Relaxed structures: InAl2Sb3

Films of InAl2Sb3 with (010) faces were cut to different thicknesses. Each has the bulk's composition, and bare surfaces. Indices refer to the conventional cell of the ordered crystal (Cc). On the cubic axes of the simpler crystal in which Al and In aren't told apart, (010) is of the type {110}. The in-plane lattice was held at the bulk's, and all atoms relaxed.

InAl2Sb3 (Cc), relaxed in HSE06:
{"group": "Cc", "cell": {"a": 7.697, "b": 13.344, "c": 7.696, "beta": 109.39}, "sites": [["Al", "4a", 0.0005, 0.2529, 0.5002], ["Al", "4a", 0.0005, 0.4171, 0.9997], ["In", "4a", 0.0002, 0.0856, 0.9999], ["Sb", "4a", 0.1113, 0.4176, 0.3685], ["Sb", "4a", 0.1311, 0.2582, 0.87], ["Sb", "4a", 0.1343, 0.0908, 0.3867]]}

InAl2Sb3 (Cc), relaxed in r2SCAN+D3(BJ):
{"group": "Cc", "cell": {"a": 7.669, "b": 13.296, "c": 7.667, "beta": 109.38}, "sites": [["Al", "4a", 0.0004, 0.253, 0.5003], ["Al", "4a", 0.0007, 0.4171, 0.9997], ["In", "4a", 0.0001, 0.0856, 0.9997], ["Sb", "4a", 0.111, 0.4176, 0.3684], ["Sb", "4a", 0.1312, 0.2584, 0.87], ["Sb", "4a", 0.1345, 0.091, 0.3868]]}

The (010) surface of InAl2Sb3 (Cc), 6.7 Å film, relaxed in HSE06:
12
Lattice="7.6973 -0.0083 0 -2.5693 7.2668 0 0 0 17.4613" pbc="T T F"
Sb 0.003 2.851 6.297
Sb 2.441 6.303 6.299
In 7.502 0.129 6.977
Al 2.378 3.759 6.985
Sb 4.103 2.535 8.592
Al -1.034 3.454 8.729
Al 1.53 7.084 8.732
Sb -1.03 6.173 8.869
Al 7.511 0.122 10.476
In 2.369 3.766 10.484
Sb -0.123 2.673 11.162
Sb 2.567 6.48 11.165

The (010) surface of InAl2Sb3 (Cc), 6.7 Å film, relaxed in PBEsol:
12
Lattice="7.6765 0.0012 0 -2.5534 7.2391 0 0 0 17.4613" pbc="T T F"
Sb -0.002 2.842 6.278
Sb 2.437 6.294 6.302
In 7.474 0.145 7.011
Al 2.361 3.755 7.013
Sb 4.11 2.522 8.584
Al -1.005 3.426 8.719
Al 1.557 7.046 8.743
Sb -1.005 6.141 8.877
Al 7.476 0.136 10.449
In 2.359 3.764 10.45
Sb -0.125 2.674 11.16
Sb 2.56 6.463 11.183

The (010) surface of InAl2Sb3 (Cc), 6.7 Å film, relaxed in r2SCAN:
12
Lattice="7.7059 0.0049 0 -2.5597 7.2685 0 0 0 17.4613" pbc="T T F"
Sb 0.009 2.855 6.292
Sb 2.455 6.312 6.293
In 7.51 0.142 6.973
Al 2.386 3.767 6.976
Sb 4.113 2.544 8.586
Al -1.029 3.453 8.73
Al 1.544 7.09 8.731
Sb -1.02 6.176 8.875
Al 7.519 0.135 10.485
In 2.377 3.773 10.488
Sb -0.118 2.676 11.169
Sb 2.582 6.492 11.17

The (010) surface of InAl2Sb3 (Cc), 6.7 Å film, relaxed in r2SCAN+D3(BJ):
12
Lattice="7.6622 0.0031 0 -2.5469 7.234 0 0 0 17.4613" pbc="T T F"
Sb 0 2.844 6.288
Sb 2.434 6.287 6.287
In 7.474 0.135 6.97
Al 2.372 3.748 6.973
Sb 4.09 2.53 8.586
Al -1.018 3.433 8.732
Al 1.54 7.052 8.73
Sb -1.015 6.145 8.876
Al 7.476 0.133 10.488
In 2.369 3.751 10.491
Sb -0.123 2.668 11.174
Sb 2.557 6.462 11.173

The (010) surface of InAl2Sb3 (Cc), 13.3 Å film, relaxed in HSE06:
24
Lattice="7.6973 -0.0083 0 -2.5693 7.2668 0 0 0 24.1194" pbc="T T F"
Sb -0.038 2.877 6.253
Sb 2.391 6.34 6.302
In 7.405 0.202 7.078
Al 2.262 3.834 7.109
Al -1.168 3.562 8.584
Al 1.386 7.172 8.64
Sb 4.009 2.605 8.654
Sb -1.126 6.234 8.893
Sb 0.009 2.6 10.802
Sb 2.65 6.403 10.898
In 2.65 3.571 10.966
Al -2.48 7.202 11.01
Al 1.368 7.198 13.109
In -1.198 3.575 13.154
Sb -1.199 6.407 13.222
Sb 3.858 2.596 13.317
Sb 2.722 6.23 15.227
Sb 0.161 2.609 15.466
Al 2.68 3.558 15.536
Al -2.462 7.176 15.48
In 3.557 0.207 17.042
Al 6.111 3.83 17.01
Sb -1.457 6.344 17.818
Sb 3.811 2.873 17.867

The (010) surface of InAl2Sb3 (Cc), 13.3 Å film, relaxed in PBEsol:
24
Lattice="7.6765 0.0012 0 -2.5534 7.2391 0 0 0 24.1194" pbc="T T F"
Sb -0.037 2.869 6.254
Sb 2.392 6.326 6.304
In 7.37 0.222 7.126
Al 2.243 3.836 7.159
Al -1.156 3.545 8.584
Al 1.398 7.145 8.642
Sb 4.008 2.597 8.672
Sb -1.107 6.208 8.909
Sb 0.014 2.589 10.799
Sb 2.655 6.381 10.893
In 2.648 3.559 10.973
Al -2.462 7.171 11.02
In -1.19 3.559 13.146
Al 1.376 7.171 13.1
Sb -1.183 6.38 13.226
Sb 3.853 2.59 13.32
Sb 2.731 6.208 15.21
Sb 0.17 2.597 15.447
Al 2.682 3.546 15.535
Al -2.44 7.144 15.477
In 3.532 0.222 16.993
Al 6.081 3.836 16.96
Sb -1.446 6.325 17.816
Sb 3.801 2.869 17.865

The (010) surface of InAl2Sb3 (Cc), 13.3 Å film, relaxed in r2SCAN:
24
Lattice="7.7059 0.0049 0 -2.5597 7.2685 0 0 0 24.1194" pbc="T T F"
Sb -0.035 2.881 6.242
Sb 2.405 6.353 6.29
In 7.415 0.214 7.065
Al 2.27 3.843 7.088
Sb 4.016 2.616 8.64
Al -1.166 3.561 8.579
Al 1.401 7.181 8.635
Sb -1.113 6.235 8.887
Sb 0.013 2.6 10.801
Sb 2.666 6.414 10.896
In 2.658 3.577 10.962
Al -2.469 7.202 11.008
Al 1.384 7.204 13.112
In -1.195 3.575 13.158
Sb -1.187 6.411 13.223
Sb 3.866 2.602 13.319
Sb 2.74 6.238 15.233
Sb 0.163 2.614 15.479
Al 2.687 3.564 15.54
Al -2.452 7.179 15.485
Al 6.123 3.845 17.031
In 3.562 0.212 17.054
Sb -1.448 6.35 17.83
Sb 3.818 2.883 17.877

The (010) surface of InAl2Sb3 (Cc), 13.3 Å film, relaxed in r2SCAN+D3(BJ):
24
Lattice="7.6622 0.0031 0 -2.5469 7.234 0 0 0 24.1194" pbc="T T F"
Sb -0.041 2.869 6.245
Sb 2.384 6.325 6.295
In 7.374 0.211 7.081
Al 2.256 3.824 7.1
Al -1.157 3.543 8.584
Al 1.394 7.146 8.641
Sb 3.992 2.603 8.657
Sb -1.108 6.205 8.904
Sb 0.013 2.586 10.8
Sb 2.65 6.383 10.897
In 2.645 3.56 10.972
Al -2.456 7.167 11.016
In -1.186 3.558 13.147
Al 1.375 7.168 13.103
Sb -1.182 6.381 13.222
Sb 3.844 2.588 13.319
Sb 2.723 6.206 15.215
Sb 0.161 2.602 15.462
Al 2.675 3.544 15.535
Al -2.437 7.144 15.478
In 3.543 0.209 17.039
Al 6.087 3.825 17.019
Sb -1.447 6.323 17.825
Sb 3.79 2.87 17.874

The (010) surface of InAl2Sb3 (Cc), 20.0 Å film, relaxed in HSE06:
36
Lattice="7.6973 -0.0083 0 -2.5693 7.2668 0 0 0 30.7774" pbc="T T F"
Sb -0.067 2.898 6.25
Sb 2.361 6.361 6.307
In 7.38 0.221 7.063
Al 2.237 3.851 7.098
Sb 3.986 2.622 8.637
Al -1.191 3.578 8.588
Al 1.362 7.19 8.652
Sb -1.152 6.251 8.874
Sb -0.022 2.622 10.815
In 2.619 3.594 10.935
Sb 2.619 6.424 10.918
Al -2.51 7.223 10.981
Al 1.34 7.219 13.142
In -1.223 3.59 13.184
Sb -1.215 6.416 13.174
Sb 3.84 2.611 13.272
Sb 2.666 6.274 15.274
Al 2.612 3.592 15.42
Al -2.521 7.23 15.357
Sb 0.102 2.645 15.504
Sb -1.294 6.248 17.506
Sb 3.919 2.778 17.603
Al -1.224 3.59 17.636
In 1.341 7.22 17.593
Al 2.623 3.586 19.796
In -2.515 7.231 19.843
Sb 0.055 2.795 19.86
Sb 2.542 6.252 19.963
Sb 3.981 2.614 21.903
Al -1.202 3.56 22.126
Sb -1.147 6.26 22.141
Al 1.373 7.207 22.19
Al 7.37 0.214 23.679
In 2.247 3.859 23.715
Sb -0.203 2.732 24.47
Sb 2.497 6.527 24.527

The (010) surface of InAl2Sb3 (Cc), 20.0 Å film, relaxed in PBEsol:
36
Lattice="7.6765 0.0012 0 -2.5534 7.2391 0 0 0 30.7774" pbc="T T F"
Sb -0.067 2.891 6.26
Sb 2.359 6.349 6.321
In 7.345 0.242 7.119
Al 2.218 3.852 7.155
Al -1.176 3.56 8.599
Sb 3.987 2.614 8.659
Al 1.375 7.162 8.668
Sb -1.134 6.225 8.898
Sb -0.017 2.613 10.824
In 2.617 3.584 10.943
Sb 2.623 6.403 10.928
Al -2.493 7.192 10.998
Al 1.347 7.193 13.146
In -1.215 3.575 13.186
Sb -1.2 6.389 13.185
Sb 3.834 2.606 13.275
Sb 2.666 6.258 15.277
Al 2.608 3.585 15.418
Al -2.507 7.204 15.36
Sb 0.105 2.637 15.5
Sb -1.281 6.225 17.502
Sb 3.915 2.77 17.592
Al -1.215 3.573 17.631
In 1.346 7.195 17.591
Sb 0.061 2.783 19.849
Al 2.622 3.573 19.78
In -2.498 7.203 19.834
Sb 2.545 6.233 19.954
Sb 3.981 2.606 21.88
Al -1.187 3.542 22.109
Sb -1.128 6.233 22.119
Al 1.386 7.18 22.179
Al 7.333 0.233 23.622
In 2.23 3.861 23.659
Sb -0.203 2.728 24.456
Sb 2.495 6.511 24.518

The (010) surface of InAl2Sb3 (Cc), 20.0 Å film, relaxed in r2SCAN:
36
Lattice="7.7059 0.0049 0 -2.5597 7.2685 0 0 0 30.7774" pbc="T T F"
Sb -0.063 2.902 6.233
Sb 2.373 6.374 6.29
In 7.388 0.234 7.045
Al 2.245 3.86 7.072
Sb 3.993 2.633 8.618
Al -1.188 3.577 8.576
Al 1.376 7.199 8.64
Sb -1.141 6.253 8.862
Sb -0.018 2.622 10.806
In 2.627 3.601 10.927
Sb 2.635 6.436 10.91
Al -2.5 7.223 10.973
Al 1.354 7.226 13.138
In -1.218 3.59 13.181
Sb -1.203 6.42 13.17
Sb 3.849 2.618 13.269
Sb 2.682 6.282 15.272
Al 2.621 3.599 15.421
Al -2.511 7.23 15.357
Sb 0.109 2.646 15.506
Sb -1.284 6.25 17.508
Sb 3.93 2.788 17.607
Al -1.219 3.589 17.64
In 1.355 7.227 17.597
Al 2.632 3.591 19.804
Sb 0.061 2.799 19.867
In -2.506 7.233 19.851
Sb 2.555 6.259 19.971
Sb 3.992 2.622 21.915
Al -1.197 3.563 22.137
Sb -1.14 6.265 22.159
Al 1.385 7.214 22.201
Al 7.377 0.228 23.705
In 2.256 3.866 23.733
Sb -0.2 2.737 24.488
Sb 2.51 6.539 24.545

The (010) surface of InAl2Sb3 (Cc), 20.0 Å film, relaxed in r2SCAN+D3(BJ):
36
Lattice="7.6622 0.0031 0 -2.5469 7.234 0 0 0 30.7774" pbc="T T F"
Sb -0.071 2.891 6.253
Sb 2.352 6.347 6.311
In 7.348 0.23 7.075
Al 2.23 3.841 7.099
Sb 3.969 2.62 8.649
Al -1.179 3.558 8.599
Al 1.37 7.163 8.664
Sb -1.135 6.223 8.894
Sb -0.019 2.609 10.824
In 2.613 3.583 10.949
Sb 2.618 6.404 10.928
Al -2.487 7.188 10.995
Al 1.346 7.19 13.146
In -1.209 3.573 13.19
Sb -1.197 6.389 13.181
Sb 3.827 2.603 13.281
Sb 2.665 6.251 15.271
Al 2.606 3.581 15.421
Al -2.499 7.197 15.357
Sb 0.108 2.632 15.506
Sb -1.277 6.219 17.496
Sb 3.907 2.774 17.596
Al -1.212 3.571 17.632
In 1.349 7.192 17.587
Sb 0.06 2.786 19.85
Al 2.617 3.573 19.782
In -2.491 7.198 19.828
Sb 2.538 6.228 19.953
Sb 3.97 2.607 21.884
Al -1.188 3.545 22.114
Sb -1.136 6.236 22.129
Al 1.379 7.177 22.178
Al 7.335 0.226 23.678
In 2.244 3.846 23.703
Sb -0.205 2.728 24.466
Sb 2.487 6.509 24.525
